Relaxed structures: CeAgPb

In CeAgPb, one Pb atom in 12 was replaced by In or Sb. All runs used one cell of 36 atoms, in which the atoms and the lattice relaxed.

CeAgPb (P63mc), spin-polarized, relaxed in PBEsol (our DFT code):
{"group": "P6_3mc", "cell": {"a": 4.849, "c": 7.41}, "sites": [["Ag", "2b", "1/3", "2/3", 0.1974], ["Ce", "2a", 0, 0, 0.0016], ["Pb", "2b", "1/3", "2/3", 0.7788]]}

CeAgPb (P63mc), spin-polarized, relaxed in r2SCAN (VASP):
{"group": "P6_3mc", "cell": {"a": 4.878, "c": 7.776}, "sites": [["Ag", "2b", "1/3", "2/3", 0.1947], ["Ce", "2a", 0, 0, 0.0004], ["Pb", "2b", "1/3", "2/3", 0.7827]]}

Sb substituting for Pb in CeAgPb (P63mc), 1 in 12, spin-polarized, relaxed in PBEsol (our DFT code):
{"group": "P31m", "cell": {"a": 8.395, "c": 14.797}, "sites": [["Ag", "1a", 0, 0, 0.0982], ["Ag", "1a", 0, 0, 0.6073], ["Ag", "2b", "1/3", "2/3", 0.0993], ["Ag", "2b", "1/3", "2/3", 0.5981], ["Ag", "3c", 0, 0.3331, 0.3487], ["Ag", "3c", 0, 0.3334, 0.849], ["Ce", "3c", 0, 0.6664, 0.7508], ["Ce", "3c", 0, 0.6666, 0.0007], ["Ce", "3c", 0, 0.667, 0.2507], ["Ce", "3c", 0, 0.6705, 0.5009], ["Pb", "1a", 0, 0, 0.8887], ["Pb", "2b", "1/3", "2/3", 0.3903], ["Pb", "2b", "1/3", "2/3", 0.8893], ["Pb", "3c", 0, 0.3332, 0.1389], ["Pb", "3c", 0, 0.3352, 0.6386], ["Sb", "1a", 0, 0, 0.3837]]}

Sb substituting for Pb in CeAgPb (P63mc), 1 in 12, spin-polarized, relaxed in r2SCAN (VASP):
{"group": "P31m", "cell": {"a": 8.451, "c": 15.49}, "sites": [["Ag", "1a", 0, 0, 0.097], ["Ag", "1a", 0, 0, 0.613], ["Ag", "2b", "1/3", "2/3", 0.0978], ["Ag", "2b", "1/3", "2/3", 0.5962], ["Ag", "3c", 0, 0.3332, 0.848], ["Ag", "3c", 0, 0.3343, 0.3467], ["Ce", "3c", 0, 0.6657, 0.7504], ["Ce", "3c", 0, 0.6664, 0.2495], ["Ce", "3c", 0, 0.6667, 0.0001], ["Ce", "3c", 0, 0.672, 0.5008], ["Pb", "1a", 0, 0, 0.8904], ["Pb", "2b", "1/3", "2/3", 0.3924], ["Pb", "2b", "1/3", "2/3", 0.8909], ["Pb", "3c", 0, 0.3331, 0.1405], ["Pb", "3c", 0, 0.3359, 0.64], ["Sb", "1a", 0, 0, 0.3834]]}
